Relaxed structures from a DFT study of interstitial Mo in HfO2 (P21/c)

They can include metastable forms and reference structures, such as a clean host or a free molecule. Learned potentials proposed many of the starting structures, and made any amorphous part.

A periodic cell (Hf24MoO48, charge +1, atomic moments summing to 0.9 μB), relaxed in r2SCAN:
73
Lattice="5.9776 -5.1817 -5.2301 5.9776 5.1817 -5.2301 3.3847 0 10.4407" pbc="T T T"
O 8.398 0.855 -7.055
Hf 10.182 -0.207 -6.771
Hf 7.316 -2.805 -6.308
Hf 7.278 2.404 -6.316
O 9.044 -1.727 -6.048
O 10.829 1.249 -5.373
O 11.375 -1.263 -5.162
O 6.207 3.904 -5.154
O 6.249 -1.256 -5.111
O 8.049 -3.442 -4.414
O 8.033 1.718 -4.435
Hf 9.796 -2.411 -4.167
Hf 9.759 2.798 -4.176
Hf 11.974 0.233 -3.769
Hf 6.893 0.201 -3.713
O 8.68 -0.862 -3.428
O 10.428 1.301 -2.761
O 5.279 -3.849 -2.739
O 5.333 1.331 -2.724
O 11.115 -1.418 -2.554
O 5.819 -1.34 -2.515
O 5.766 3.844 -2.53
O 12.762 0.837 -1.867
O 7.576 -4.345 -1.811
O 7.637 0.84 -1.817
O 2.516 0.859 -1.78
Hf 9.324 -0.211 -1.56
Hf 14.494 -0.2 -1.592
Hf 4.231 -0.226 -1.535
Hf 6.441 -2.801 -1.115
Hf 6.442 2.372 -1.133
O 8.197 3.42 -0.906
O 8.182 -1.751 -0.835
O 3.051 -1.747 -0.84
O 10.049 1.246 -0.167
O 4.894 1.271 -0.101
O 10.411 -1.252 0.123
O 5.347 -1.245 0.08
O 7.293 1.653 0.7
O 7.124 -3.397 0.81
O 12.279 1.743 0.792
Hf 9.094 2.822 0.869
Hf 8.838 -2.364 1.12
Hf 0.892 0.22 1.511
Hf 5.967 0.192 1.547
Hf 11.137 0.205 1.518
O 7.827 4.414 1.646
O 2.604 -0.867 1.756
O 7.7 -0.844 1.823
O 12.824 -0.848 1.776
O 9.561 -3.819 2.526
O 4.337 1.303 2.535
O 9.352 1.41 2.51
Mo 7.243 2.588 2.596
O 10.148 3.871 2.649
O 4.923 -1.371 2.66
O 10.033 -1.309 2.718
O 6.656 0.761 3.54
Hf 3.353 -0.209 3.645
Hf 8.486 -0.24 3.725
Hf 5.645 -2.826 4.067
Hf 5.39 2.354 4.319
O 7.361 -1.793 4.376
O 7.19 3.524 4.491
O 9.138 -3.943 5.107
O 9.086 1.256 5.117
O 4.611 -1.213 5.227
O 3.895 1.206 5.189
O 6.285 1.756 6.094
Hf 8.043 -2.388 6.3
Hf 8.042 2.803 6.319
Hf 5.155 0.2 6.771
O 6.909 -0.843 6.996

A periodic cell (Hf48MoO96, charge +4, atomic moments summing to 1.8 μB), relaxed in r2SCAN:
145
Lattice="-4.249 10.3634 -5.2171 -4.249 -10.3634 -5.2171 -6.8419 0 10.4537" pbc="T T T"
Hf -7.618 0.197 -8.91
O -8.687 -1.317 -7.708
O -6.847 -4.266 -7.067
O -6.873 0.885 -7.038
Hf -10.255 -0.198 -6.73
Hf -8.06 -2.786 -6.304
Hf -8.033 2.377 -6.26
O -6.304 3.494 -6.093
O -6.291 -6.902 -5.984
O -6.303 -1.732 -6.014
O -4.507 -9.163 -5.339
O -4.51 1.234 -5.349
O -9.607 1.263 -5.311
O -4.485 6.424 -5.343
O -9.095 -1.253 -5.1
O -7.258 -3.498 -4.432
O -7.28 1.736 -4.414
O -7.287 6.939 -4.397
Hf -5.638 -7.586 -4.084
Hf -10.669 -2.375 -4.121
Hf -5.654 -2.307 -4.106
Hf -5.554 2.809 -4.148
Hf -5.569 8.01 -4.111
Hf -8.478 -4.967 -3.685
Hf -8.492 0.235 -3.695
Hf -3.38 0.202 -3.682
Hf -8.402 5.397 -3.721
Hf -3.358 5.406 -3.726
O -6.746 -6.048 -3.362
O -11.849 -0.87 -3.411
O -6.765 -0.851 -3.406
O -6.693 4.331 -3.442
Hf -3.579 -4.955 -3.316
O -4.916 -8.999 -2.711
O -10.043 -3.845 -2.722
O -10.041 1.336 -2.703
O -4.928 1.353 -2.727
O -4.894 6.524 -2.738
O -5.023 -3.748 -2.645
O -9.539 -1.329 -2.491
O -4.456 -1.287 -2.48
O -9.462 3.826 -2.503
O -4.388 3.858 -2.502
O -4.504 -6.477 -2.373
O -2.593 0.902 -1.85
O -7.767 -4.303 -1.78
O -12.824 0.838 -1.807
O -7.728 0.866 -1.808
O -7.711 6.033 -1.797
O -2.599 -4.252 -1.75
Hf -11.093 -0.227 -1.521
Hf -6.022 -0.188 -1.499
Hf -5.985 4.965 -1.523
Hf -6.117 -5.391 -1.414
Hf -8.91 -2.784 -1.077
Hf -8.852 2.367 -1.073
Hf -3.798 2.374 -1.095
Hf -8.843 7.578 -1.084
Hf -3.835 -2.715 -1.009
O -12.286 -1.725 -0.809
O -7.174 -1.719 -0.79
O -2.098 -1.685 -0.77
O -7.146 3.454 -0.809
O -7.155 8.655 -0.797
O -7.234 -6.894 -0.748
O -10.454 -3.929 -0.115
O -5.352 -3.917 -0.082
O -10.473 1.281 -0.104
O -5.343 1.262 -0.113
O -10.418 6.449 -0.127
O -5.337 6.443 -0.12
O -9.984 -1.248 0.119
O -4.875 -1.245 0.135
O -9.972 3.925 0.094
O -4.848 3.926 0.127
O -10.023 -6.456 0.219
O -4.898 -6.44 0.152
O -8.167 -8.652 0.818
O -13.246 -3.491 0.79
O -8.15 -3.463 0.833
O -13.227 1.667 0.776
O -8.141 1.725 0.806
O -3.046 1.71 0.797
O -8.139 6.919 0.812
Hf -6.45 -7.571 1.11
Hf -11.561 -2.368 1.079
Hf -6.442 -2.371 1.095
Hf -11.503 2.753 1.086
Hf -6.426 2.818 1.098
Hf -9.322 -4.951 1.492
Hf -9.311 0.225 1.518
Hf -4.219 0.219 1.547
Hf -9.304 5.416 1.513
O -12.808 4.377 1.569
O -7.576 -6.028 1.843
O -12.756 -0.893 1.824
O -7.623 -0.88 1.812
O -2.495 -0.855 1.823
O -7.612 4.319 1.799
O -5.739 -3.856 2.491
O -10.822 -3.781 2.5
O -10.907 1.344 2.491
O -5.788 1.333 2.501
O -10.907 6.525 2.492
O -10.433 -1.258 2.718
O -5.305 -1.336 2.728
O -10.503 3.849 2.689
O -5.312 3.854 2.762
O -10.184 -6.269 3.133
O -8.479 -4.252 3.446
O -8.593 0.873 3.401
O -3.473 0.892 3.423
O -8.605 6.039 3.41
Hf -6.617 -5.366 3.618
Hf -12.103 -5.394 3.69
Hf -12.036 -0.192 3.688
Hf -6.865 -0.207 3.676
Hf -11.931 5.008 3.723
Hf -6.884 4.978 3.697
Hf -9.806 -8.174 4.145
Hf -9.806 -2.615 4.101
Hf -9.803 2.352 4.099
Hf -4.669 2.363 4.149
Hf -9.748 7.571 4.136
O -8.036 -6.873 4.385
O -8.06 -1.703 4.427
O -8.073 3.441 4.374
Mo -9.252 -5.377 4.867
O -11.121 -4.105 5.099
O -6.233 1.24 5.099
O -5.734 -1.262 5.333
O -10.829 3.928 5.319
O -10.845 9.077 5.343
O -10.85 -1.311 5.352
O -10.768 -6.563 5.522
O -8.933 -3.641 5.927
O -9.05 1.675 5.972
Hf -7.382 2.728 6.199
Hf -7.26 -2.372 6.294
Hf -5.059 0.199 6.732
O -8.524 -0.949 7.035
O -8.379 4.292 7.05
O -6.637 1.42 7.706
O -6.18 -1.313 7.938
Hf -7.777 -0.26 8.912

A periodic cell (Hf48MoO96, charge +2, atomic moments summing to 1.8 μB), relaxed in r2SCAN:
145
Lattice="-4.249 10.3634 -5.2171 -4.249 -10.3634 -5.2171 -6.8419 0 10.4537" pbc="T T T"
Hf -7.812 0.252 -8.701
O -8.734 -1.325 -7.693
O -6.856 -4.289 -7.032
O -6.903 0.867 -6.954
Hf -10.325 -0.213 -6.686
Hf -8.032 -2.806 -6.286
Hf -8.052 2.429 -6.258
O -6.321 -1.715 -6.022
O -6.315 3.478 -6.015
O -4.534 -9.071 -5.295
O -4.491 -3.913 -5.334
O -9.6 1.257 -5.302
O -4.495 1.264 -5.32
O -4.477 6.47 -5.33
O -9.124 -1.254 -5.121
O -7.298 -3.454 -4.406
O -7.284 1.763 -4.387
O -7.279 6.934 -4.38
Hf -10.672 -2.426 -4.165
Hf -5.611 -7.526 -4.128
Hf -5.564 -2.381 -4.132
Hf -5.554 2.826 -4.122
Hf -5.586 7.985 -4.123
Hf -8.476 -4.975 -3.689
Hf -3.358 -4.943 -3.68
Hf -8.399 0.216 -3.737
Hf -3.351 0.221 -3.681
Hf -8.464 5.404 -3.678
Hf -3.348 5.411 -3.696
O -11.822 -0.865 -3.468
O -6.753 -6.029 -3.407
O -6.699 -0.844 -3.435
O -6.742 4.33 -3.415
O -10.045 -3.873 -2.716
O -4.917 -3.831 -2.712
O -9.991 1.329 -2.729
O -4.916 1.346 -2.711
O -4.919 6.528 -2.721
O -5.033 -8.954 -2.643
O -9.442 -1.406 -2.563
O -4.43 -6.488 -2.49
O -4.411 -1.328 -2.483
O -9.556 3.839 -2.485
O -4.433 3.86 -2.489
O -7.722 -4.332 -1.798
O -2.601 -4.285 -1.791
O -7.744 0.834 -1.789
O -12.801 0.906 -1.83
O -2.601 0.881 -1.794
O -7.734 6.037 -1.791
Hf -10.911 -0.25 -1.723
Hf -5.999 -5.385 -1.517
Hf -5.998 -0.219 -1.517
Hf -6.011 4.962 -1.528
Hf -8.864 -2.835 -1.078
Hf -3.767 -2.784 -1.075
Hf -8.888 2.382 -1.082
Hf -3.797 2.379 -1.078
Hf -8.921 7.54 -1.084
O -12.222 -1.793 -0.888
O -7.178 -6.905 -0.799
O -7.153 -1.743 -0.81
O -1.986 -1.712 -0.781
O -7.196 3.432 -0.825
O -2.088 3.485 -0.8
O -7.192 8.605 -0.819
O -10.456 -3.946 -0.096
O -5.321 -3.916 -0.108
O -10.687 1.167 -0.073
O -5.374 1.253 -0.11
O -10.474 6.421 -0.101
O -5.353 6.431 -0.116
Mo -12.782 0.002 0.017
O -9.984 -6.448 0.129
O -4.873 -6.428 0.127
O -9.94 -1.29 0.089
O -4.852 -1.25 0.121
O -9.997 3.896 0.125
O -4.905 3.919 0.12
O -8.153 -8.646 0.817
O -13.238 -3.462 0.794
O -8.137 -3.482 0.811
O -8.241 1.715 0.792
O -3.073 1.746 0.822
O -8.159 6.887 0.809
O -13.343 1.797 0.92
Hf -6.443 -7.555 1.08
Hf -11.483 -2.48 1.097
Hf -6.428 -2.376 1.09
Hf -6.459 2.786 1.087
Hf -11.545 2.85 1.144
Hf -9.307 -4.984 1.536
Hf -9.351 0.179 1.549
Hf -4.229 0.221 1.528
Hf -9.328 5.39 1.528
O -7.618 -6.072 1.827
O -7.624 -0.878 1.806
O -2.482 -0.832 1.801
O -12.73 4.34 1.835
O -7.625 4.287 1.803
O -12.766 -0.905 1.863
O -10.884 -3.863 2.51
O -5.793 -3.858 2.501
O -10.931 1.33 2.526
O -5.816 1.331 2.495
O -10.896 6.519 2.508
O -10.432 -6.498 2.738
O -10.437 -1.346 2.726
O -5.31 -1.343 2.723
O -10.42 3.847 2.74
O -5.309 3.833 2.724
O -10.387 9.036 2.724
O -8.588 -4.319 3.43
O -3.527 0.847 3.446
O -8.607 0.856 3.421
O -8.586 6.027 3.414
Hf -12.009 -5.377 3.713
Hf -6.878 -5.408 3.708
Hf -6.875 -0.218 3.693
Hf -6.867 4.946 3.692
Hf -11.988 4.976 3.72
Hf -11.976 -0.209 3.754
Hf -4.662 2.384 4.144
Hf -9.771 7.516 4.105
Hf -9.833 -7.881 4.152
Hf -9.752 -2.81 4.157
Hf -9.764 2.37 4.152
O -8.044 -1.723 4.426
O -8.044 3.447 4.419
O -8.078 -6.9 4.454
O -6.224 1.248 5.118
O -10.861 -6.415 5.344
O -5.731 -1.262 5.332
O -10.844 -1.245 5.348
O -10.843 3.945 5.349
O -10.633 9.198 5.322
O -9.024 -3.445 6.046
O -9.024 1.725 6.04
Hf -7.304 -2.368 6.314
Hf -7.316 2.812 6.309
Hf -5.092 0.211 6.712
O -8.461 -0.854 7.045
O -8.48 4.321 7.036
O -6.631 1.349 7.739
Hf -7.717 -0.176 8.917

A periodic cell (Hf48MoO96), relaxed in r2SCAN:
145
Lattice="-4.249 10.3634 -5.2171 -4.249 -10.3634 -5.2171 -6.8419 0 10.4537" pbc="T T T"
Hf -7.606 0.216 -8.912
O -8.687 -1.332 -7.711
O -6.872 -4.303 -7.026
O -6.841 0.902 -7.036
Hf -10.248 -0.205 -6.746
Hf -8.041 -2.803 -6.304
Hf -8.026 2.388 -6.298
O -6.326 -1.716 -6.016
O -6.346 3.488 -5.937
O -4.485 6.437 -5.37
O -4.498 -9.091 -5.335
O -4.481 -3.925 -5.348
O -9.599 1.267 -5.339
O -4.496 1.251 -5.311
O -9.119 -1.245 -5.097
O -7.299 -3.453 -4.414
O -7.296 1.717 -4.407
O -7.275 6.904 -4.44
Hf -5.604 -7.555 -4.126
Hf -10.696 -2.362 -4.127
Hf -5.577 -2.374 -4.133
Hf -5.577 2.818 -4.111
Hf -5.568 7.989 -4.147
Hf -8.48 -4.954 -3.698
Hf -3.406 -5.027 -3.655
Hf -8.469 0.224 -3.691
Hf -3.375 0.228 -3.681
Hf -8.437 5.403 -3.73
Hf -3.364 5.406 -3.706
O -6.77 -6.036 -3.427
O -11.875 -0.863 -3.396
O -6.752 -0.862 -3.41
O -6.752 4.309 -3.387
O -4.917 -9.031 -2.73
O -10.054 -3.841 -2.721
O -4.942 -3.836 -2.73
O -10.038 1.34 -2.721
O -4.932 1.339 -2.707
O -4.93 6.521 -2.737
O -4.506 -6.522 -2.472
O -9.561 -1.322 -2.487
O -4.44 -1.328 -2.498
O -9.531 3.839 -2.519
O -4.444 3.856 -2.479
O -7.744 -4.301 -1.815
O -2.604 -4.332 -1.815
O -7.732 0.892 -1.795
O -2.628 0.875 -1.785
O -12.788 0.968 -1.829
O -7.715 6.071 -1.824
Hf -6.03 -5.384 -1.524
Hf -11.125 -0.202 -1.521
Hf -6.009 -0.208 -1.526
Hf -6.013 4.973 -1.517
Hf -8.909 -2.799 -1.092
Hf -3.769 -2.814 -1.115
Hf -8.907 2.388 -1.082
Hf -3.801 2.384 -1.079
Hf -8.869 7.577 -1.107
O -7.18 -6.902 -0.817
O -12.32 -1.686 -0.786
O -7.193 -1.704 -0.818
O -2.059 -1.714 -0.82
O -7.211 3.49 -0.779
O -2.094 3.468 -0.809
O -7.17 8.662 -0.798
O -5.34 -3.914 -0.151
O -10.48 -3.913 -0.108
O -10.468 1.264 -0.105
O -5.372 1.258 -0.109
O -5.361 6.449 -0.117
O -9.981 -6.428 0.117
O -4.876 -6.427 0.111
O -4.867 -1.252 0.101
O -9.993 -1.249 0.126
O -4.889 3.93 0.123
O -10.081 3.993 0.142
O -13.236 1.626 0.744
O -8.136 -8.645 0.779
O -8.14 -3.47 0.758
O -13.286 -3.438 0.816
O -8.17 1.729 0.809
O -3.062 1.727 0.81
Mo -11.82 5.305 0.772
O -8.156 6.906 0.8
Hf -6.425 -7.556 1.07
Hf -11.567 -2.361 1.102
Hf -6.432 -2.367 1.051
Hf -6.436 2.799 1.093
Hf -11.535 2.693 1.151
Hf -9.357 -4.935 1.506
Hf -9.31 0.203 1.539
Hf -4.217 0.211 1.519
Hf -9.278 5.386 1.599
O -7.657 -6.084 1.77
O -12.737 -0.884 1.845
O -7.606 -0.878 1.808
O -2.497 -0.871 1.795
O -7.6 4.273 1.855
O -12.962 3.976 2.008
O -5.74 -3.832 2.409
O -10.929 6.57 2.413
O -10.928 -3.838 2.496
O -10.878 1.272 2.544
O -5.784 1.335 2.497
O -10.421 -6.483 2.738
O -10.414 -1.342 2.743
O -5.296 -1.327 2.715
O -5.293 3.851 2.734
O -10.407 9.076 2.741
O -10.355 3.767 2.831
O -8.564 -4.189 3.298
O -8.558 0.88 3.416
O -3.472 0.87 3.405
Hf -6.838 -5.321 3.532
O -8.596 6.058 3.459
Hf -12.002 -5.39 3.713
Hf -11.988 -0.221 3.724
Hf -6.852 -0.2 3.695
Hf -11.975 4.904 3.68
Hf -6.859 4.952 3.722
Hf -9.775 -2.795 4.133
Hf -4.644 2.378 4.127
Hf -9.772 7.577 4.148
Hf -9.768 -7.954 4.164
Hf -9.744 2.345 4.188
O -8.07 -1.662 4.446
O -8.152 -6.698 4.543
O -8.04 3.464 4.452
O -6.218 -3.792 4.974
O -6.22 1.287 5.113
O -5.709 -1.189 5.327
O -10.847 9.117 5.347
O -10.9 -6.456 5.355
O -10.849 -1.256 5.355
O -10.854 3.919 5.375
O -9.028 -3.435 6.082
O -9.015 1.725 6.078
Hf -7.277 -2.235 6.302
Hf -7.302 2.826 6.329
Hf -5.069 0.267 6.753
O -8.486 4.328 7.036
O -8.486 -0.821 7.052
O -6.642 1.362 7.737
Hf -7.742 -0.186 8.939

A periodic cell (Hf48MoO96, charge +6), relaxed in r2SCAN:
145
Lattice="-4.249 10.3634 -5.2171 -4.249 -10.3634 -5.2171 -6.8419 0 10.4537" pbc="T T T"
Hf -7.969 0.182 -8.781
O -8.746 -1.329 -7.687
O -6.902 0.859 -7.102
O -6.843 -4.283 -7.036
Hf -10.354 -0.214 -6.68
Hf -8.026 -2.806 -6.298
Hf -8.027 2.409 -6.313
O -6.319 -1.697 -6.075
O -6.302 3.471 -6.028
O -4.447 1.283 -5.439
O -4.505 -9.081 -5.285
O -4.49 -3.932 -5.329
O -9.57 1.256 -5.35
O -4.472 6.454 -5.329
O -9.13 -1.267 -5.128
O -7.216 1.71 -4.481
O -7.294 -3.456 -4.424
O -7.314 6.891 -4.41
Hf -10.639 -2.502 -4.223
Hf -5.646 -7.534 -4.138
Hf -5.551 -2.401 -4.139
Hf -5.538 2.828 -4.143
Hf -5.642 7.965 -4.127
Hf -8.317 0.208 -3.823
Hf -8.451 -4.996 -3.711
Hf -3.387 -4.954 -3.681
Hf -3.334 0.203 -3.686
Hf -8.461 5.374 -3.695
Hf -3.346 5.409 -3.676
O -6.746 -6.034 -3.401
O -11.884 -0.952 -3.432
O -6.683 -0.874 -3.447
O -6.746 4.285 -3.417
O -9.966 1.292 -2.83
O -4.904 1.335 -2.754
O -5.061 -8.991 -2.682
O -10.017 -3.897 -2.729
O -4.931 -3.85 -2.717
O -4.915 6.523 -2.724
O -9.405 -1.456 -2.588
O -4.431 -6.515 -2.51
O -4.417 -1.337 -2.492
O -9.553 3.81 -2.501
O -4.416 3.863 -2.504
Hf -10.807 -0.267 -1.965
O -7.731 0.851 -1.86
O -7.705 -4.345 -1.801
O -2.616 -4.313 -1.801
O -2.607 0.865 -1.788
O -7.723 6.031 -1.815
Hf -5.99 4.97 -1.554
Hf -5.977 -5.417 -1.513
Hf -5.982 -0.219 -1.528
O -12.81 0.785 -1.475
Hf -8.789 -2.889 -1.095
Hf -3.796 -2.807 -1.091
Hf -8.789 2.415 -1.14
Hf -3.803 2.369 -1.095
Hf -8.914 7.518 -1.103
O -7.194 -6.922 -0.792
O -7.197 -1.694 -0.782
O -2.065 -1.743 -0.807
O -7.163 3.456 -0.809
O -2.083 3.465 -0.807
O -7.204 8.602 -0.802
O -12.348 -1.423 -0.668
O -10.638 1.257 -0.295
O -10.458 -3.875 -0.107
O -5.367 -3.933 -0.109
O -5.387 1.254 -0.122
O -10.468 6.436 -0.09
O -5.345 6.423 -0.13
O -9.956 -6.418 0.135
O -4.862 -6.449 0.101
O -4.871 -1.263 0.121
O -10.158 -1.112 0.136
O -9.968 3.934 0.126
O -4.889 3.918 0.117
Mo -12.142 0.229 0.297
O -8.157 -3.458 0.809
O -13.24 -3.399 0.806
O -13.272 1.594 0.828
O -8.233 1.715 0.757
O -3.089 1.736 0.816
O -8.129 6.855 0.773
O -8.163 -8.697 0.902
Hf -6.44 -7.564 1.042
Hf -11.451 -2.591 1.148
Hf -6.391 -2.406 1.094
Hf -6.428 2.799 1.103
Hf -11.485 3.011 1.127
Hf -4.243 0.215 1.525
Hf -9.262 -4.998 1.552
Hf -9.2 0.175 1.572
Hf -9.285 5.438 1.553
O -12.791 -0.827 1.704
O -7.602 -6.086 1.837
O -2.499 -0.837 1.807
O -12.747 4.314 1.839
O -7.612 -0.927 1.857
O -7.636 4.275 1.852
O -11.137 1.08 2.06
O -10.862 -3.919 2.53
O -5.79 -3.881 2.503
O -5.847 1.32 2.504
O -10.887 6.494 2.531
O -10.419 -6.511 2.741
O -10.509 -1.394 2.736
O -5.321 -1.352 2.74
O -5.298 3.822 2.727
O -10.419 3.767 2.756
O -10.39 9.025 2.754
O -8.561 -4.314 3.431
O -8.699 0.878 3.414
O -8.533 6.158 3.425
O -3.555 0.841 3.46
Hf -12.019 -5.389 3.724
Hf -6.858 -5.395 3.698
Hf -6.861 -0.232 3.729
Hf -12.01 4.98 3.736
Hf -6.835 4.98 3.679
Hf -11.976 -0.209 3.759
Hf -9.861 -7.878 4.134
Hf -9.837 7.547 4.149
Hf -9.748 -2.82 4.173
Hf -4.675 2.378 4.154
Hf -9.669 2.461 4.271
O -8.064 -1.704 4.449
O -8.091 -6.895 4.483
O -8.003 3.507 4.479
O -6.24 1.249 5.14
O -10.839 -6.458 5.344
O -5.743 -1.254 5.342
O -10.854 -1.247 5.351
O -10.826 3.955 5.356
O -10.875 9.124 5.371
O -9.027 -3.465 6.053
O -8.993 1.752 6.092
Hf -7.323 -2.396 6.321
Hf -7.268 2.839 6.351
Hf -5.158 0.167 6.711
O -8.46 4.344 7.038
O -8.446 -0.854 7.051
O -6.555 1.34 7.769
Hf -7.765 -0.224 8.947

A periodic cell (Hf48MoO96, charge +1, atomic moments summing to 0.9 μB), relaxed in r2SCAN:
145
Lattice="-4.249 10.3634 -5.2171 -4.249 -10.3634 -5.2171 -6.8419 0 10.4537" pbc="T T T"
Hf -7.613 0.212 -8.911
O -8.69 -1.326 -7.712
O -6.862 -4.29 -7.03
O -6.84 0.909 -7.042
Hf -10.252 -0.198 -6.753
Hf -8.038 -2.797 -6.306
Hf -8.041 2.379 -6.301
O -6.328 -1.702 -6.012
O -6.361 3.488 -5.936
O -4.479 6.446 -5.374
O -4.503 -9.087 -5.342
O -4.477 -3.921 -5.343
O -9.603 1.27 -5.343
O -4.496 1.264 -5.325
O -9.114 -1.237 -5.098
O -7.265 6.9 -4.45
O -7.295 -3.452 -4.42
O -7.298 1.713 -4.413
Hf -5.609 -7.555 -4.131
Hf -5.584 -2.361 -4.136
Hf -10.672 -2.344 -4.125
Hf -5.582 2.806 -4.103
Hf -5.571 8 -4.145
Hf -3.448 -5.009 -3.653
Hf -8.477 -4.948 -3.699
Hf -8.465 0.223 -3.691
Hf -3.373 0.237 -3.695
Hf -8.425 5.406 -3.744
Hf -3.355 5.412 -3.697
O -6.77 -6.036 -3.422
O -11.881 -0.872 -3.385
O -6.755 -0.865 -3.402
O -6.747 4.306 -3.387
O -4.918 -9.025 -2.734
O -10.052 -3.833 -2.721
O -4.948 -3.833 -2.734
O -10.035 1.334 -2.724
O -4.932 1.337 -2.713
O -4.923 6.525 -2.742
O -4.5 -6.512 -2.476
O -9.557 -1.318 -2.485
O -4.439 -1.323 -2.502
O -9.514 3.827 -2.529
O -4.444 3.858 -2.479
O -7.742 -4.292 -1.815
O -2.615 -4.32 -1.818
O -7.721 0.898 -1.801
O -2.62 0.89 -1.805
O -12.788 0.977 -1.834
O -7.708 6.085 -1.838
Hf -6.039 -5.384 -1.518
Hf -11.125 -0.2 -1.524
Hf -6.004 -0.211 -1.523
Hf -6.009 4.979 -1.518
Hf -8.908 -2.796 -1.084
Hf -3.774 -2.8 -1.113
Hf -8.889 2.374 -1.086
Hf -3.797 2.387 -1.085
Hf -8.855 7.588 -1.118
O -7.19 -6.892 -0.809
O -12.324 -1.67 -0.771
O -7.198 -1.696 -0.804
O -2.064 -1.702 -0.817
O -7.216 3.505 -0.774
O -2.094 3.476 -0.805
O -7.171 8.683 -0.794
O -5.337 -3.909 -0.154
O -10.477 -3.906 -0.104
O -10.469 1.272 -0.109
O -5.37 1.264 -0.112
O -5.355 6.458 -0.121
O -9.992 -6.419 0.121
O -4.878 -6.427 0.107
O -9.992 -1.243 0.129
O -4.869 -1.25 0.102
O -4.889 3.934 0.122
O -10.082 4.006 0.142
O -13.251 1.629 0.742
Mo -11.809 5.296 0.746
O -8.129 -8.658 0.765
O -8.139 -3.477 0.775
O -13.274 -3.445 0.81
O -8.164 1.728 0.803
O -3.06 1.723 0.799
O -8.121 6.921 0.775
Hf -6.422 -7.566 1.063
Hf -11.559 -2.354 1.106
Hf -6.435 -2.365 1.055
Hf -11.56 2.67 1.123
Hf -6.43 2.804 1.09
Hf -9.355 -4.94 1.522
Hf -9.306 0.208 1.541
Hf -4.22 0.216 1.517
Hf -9.222 5.436 1.553
O -7.657 -6.1 1.782
O -12.739 -0.881 1.849
O -7.613 -0.881 1.82
O -2.503 -0.873 1.797
O -7.606 4.279 1.853
O -12.945 4.038 1.994
O -5.739 -3.844 2.403
O -10.946 6.514 2.37
O -10.912 -3.834 2.504
O -10.877 1.29 2.535
O -5.786 1.337 2.494
O -10.424 -6.487 2.74
O -10.412 -1.338 2.744
O -5.301 -1.327 2.716
O -5.301 3.857 2.735
O -10.417 9.05 2.738
O -10.465 3.835 2.775
O -8.551 -4.219 3.353
O -8.562 0.902 3.413
O -3.47 0.886 3.392
O -8.588 6.088 3.424
Hf -6.798 -5.345 3.509
Hf -12.002 -5.391 3.713
Hf -11.988 -0.215 3.721
Hf -6.858 -0.19 3.696
Hf -6.852 4.965 3.723
Hf -12.015 4.915 3.767
Hf -9.777 -2.794 4.131
Hf -4.648 2.38 4.125
Hf -9.779 -7.956 4.153
Hf -9.757 2.378 4.159
Hf -9.755 7.587 4.157
O -8.068 3.5 4.444
O -8.145 -6.703 4.546
O -8.074 -1.664 4.451
O -6.193 -3.806 4.981
O -6.226 1.299 5.109
O -5.716 -1.183 5.329
O -10.849 9.118 5.348
O -10.895 -6.448 5.36
O -10.844 -1.255 5.353
O -10.869 3.927 5.377
O -9.023 1.733 6.042
O -9.01 -3.471 6.096
Hf -7.277 -2.224 6.301
Hf -7.31 2.827 6.318
Hf -5.065 0.273 6.75
O -8.489 -0.824 7.044
O -8.49 4.324 7.044
O -6.644 1.358 7.727
Hf -7.746 -0.185 8.935
